Relaxed structures: Sr2RuMnO6

The Mn and Ru atoms of Sr2RuMnO6 were arranged in different patterns on the sites that they share. All patterns used one cell of 20 atoms with 4 of these sites, and the atoms and the lattice relaxed.

Sr2RuMnO6 (I4/m), spin-polarized, not the ground state, relaxed in r2SCAN (VASP) (doubtful: the run may have ended in a false, metastable or unconverged electronic or spin state):
{"group": "I4/m", "cell": {"a": 5.441, "c": 7.84}, "sites": [["Mn", "2a", 0, 0, 0], ["O", "4e", 0, 0, 0.2456], ["O", "8h", 0.2111, 0.2791, 0], ["Ru", "2b", 0, 0, 0.5], ["Sr", "4d", 0, 0.5, 0.25]]}

Sr2RuMnO6 (I4/m), spin-polarized, not the ground state, relaxed in PBEsol (Quantum ESPRESSO):
{"group": "I4/m", "cell": {"a": 5.4, "c": 7.778}, "sites": [["Mn", "2a", 0, 0, 0], ["O", "4e", 0, 0, 0.2462], ["O", "8h", 0.2086, 0.2822, 0], ["Ru", "2b", 0, 0, 0.5], ["Sr", "4d", 0, 0.5, 0.25]]}

Sr2RuMnO6 (P4/mcc), spin-polarized, unstable to distortion according to a learned potential, relaxed in PBEsol (Quantum ESPRESSO) (doubtful):
{"group": "P4/mcc", "cell": {"a": 5.427, "c": 7.708}, "sites": [["Mn", "2b", 0, 0, 0], ["O", "2a", 0, 0, 0.25], ["O", "2c", 0.5, 0.5, 0.25], ["O", "8m", 0.208, 0.2818, 0.5], ["Ru", "2d", 0.5, 0.5, 0], ["Sr", "4f", 0, 0.5, 0.25]]}

Sr2RuMnO6 (P4/mbm), spin-polarized, relaxed in PBEsol (Quantum ESPRESSO) (doubtful):
{"group": "P4/mbm", "cell": {"a": 5.397, "c": 7.808}, "sites": [["Mn", "2b", 0, 0, 0.5], ["O", "4e", 0, 0, 0.2557], ["O", "4g", 0.2002, 0.7002, 0], ["O", "4h", 0.2451, 0.2549, 0.5], ["Ru", "2a", 0, 0, 0], ["Sr", "4f", 0, 0.5, 0.268]]}
